Crystal record: Zr2MnIn (P4/mmm)

Zr2MnIn was derived from Hf2MnIn (P4/mmm) by replacing Hf by Zr.

r2SCAN: meta-GGA DFT (VASP), gave the structure
PBEsol: plane-wave DFT (VASP), relaxed for itself
PET-OMat-S: machine-learned potential, relaxed for itself
vdW-DF2: plane-wave DFT (VASP), relaxed for itself

Computing times, on virtual CPUs of a shared Intel Xeon server
Method | k-points | One run
r2SCAN (VASP) | 11×11×5 | not given
PBEsol (VASP) | 11×11×5 | not given
vdW-DF2 (VASP) | 11×11×5 | not given
r2SCAN+SOC (VASP) | 11×11×5 | not given
SCAN (GPAW) | 11×11×5 | 3.7 min on 2 CPUs
HSE06 (VASP) | 6×6×3 | not given
RPA@PBEsol (VASP) | n/a | not given
PET-OMat-S | n/a | under 1 s on 1 CPU
PBEsol+DMFT (w2dynamics) | 16×16×8 | not given
One run is the wall time to compute the 4-atom cell from scratch, at fixed geometry with those k-points, plus any analysis of its bands, orbitals and charges, which differs between methods. The RPA's time for a cell covers about twenty starts of its program, on the primitive cell and several k-meshes, which count as one run. DMFT's k-points and times are for primitive cells, which can have fewer atoms, and one run covers its bands and all the iterations of its loop.

The properties listed below are for a state with no moment on Mn. The formation energy's elemental references include antiferromagnetic fcc Mn. vdW-DF2 is the second nonlocal van der Waals functional, made for molecules.

Property | Method and value
Formation energy (eV/atom) | r2SCAN gives −0.163, PBEsol gives −0.235, PET-OMat-S gives −0.207, vdW-DF2 gives −0.156
Volume per atom (Å³) | r2SCAN gives 19.12, PBEsol gives 18.61, PET-OMat-S gives 19.36, vdW-DF2 gives 20.70
Bulk modulus (GPa) | r2SCAN gives 125, PBEsol gives 120, PET-OMat-S gives 105, vdW-DF2 gives 92
Shear modulus (GPa) | r2SCAN gives 47, PBEsol gives 37, PET-OMat-S gives 35, vdW-DF2 gives 35
Debye temperature from elasticity (K) | r2SCAN gives 309, PBEsol gives 276, PET-OMat-S gives 267, vdW-DF2 gives 271
Highest TO phonon at Γ (cm⁻¹) | PBEsol gives 215, PET-OMat-S gives 223, vdW-DF2 gives 198

It has no band gap in r2SCAN. Dynamical mean-field theory (PBEsol+DMFT in w2dynamics; U = 6 eV and J = 0.76 eV on Mn d) describes the paramagnet at 600 K. Such results depend on U and J. The paramagnet is a Fermi liquid. It has a mass enhancement of 1.1 and no large unscreened d moment.

At 0 K, PBEsol finds no imaginary vibration at the zone centre. The RPA's numerical error is about 5 meV per atom in a crystal with a clear gap and 15 in one without (40 in a magnetic metal), or at times three times that, so it doesn't resolve smaller differences. Its formation energies count from magnetic elements whose own energies can be 0.1 to 0.2 eV per atom off. In RPA@PBEsol (VASP), at the r2SCAN geometry and so with some strain energy, this crystal's formation energy from the elements is −0.245 eV/atom.

The crystal is tetragonal (P4/mmm). Its primitive cell in JSON:
{"lattice_angstrom": [[3.2523, 0.0, 0.0], [0.0, 3.2523, 0.0], [0.0, 0.0, 7.2301]], "species": ["Mn", "In", "Zr", "Zr"], "fractional": [[0.5, 0.5, 0.0], [0.5, 0.5, 0.5], [0.0, 0.0, 0.2111], [0.0, 0.0, 0.7889]]}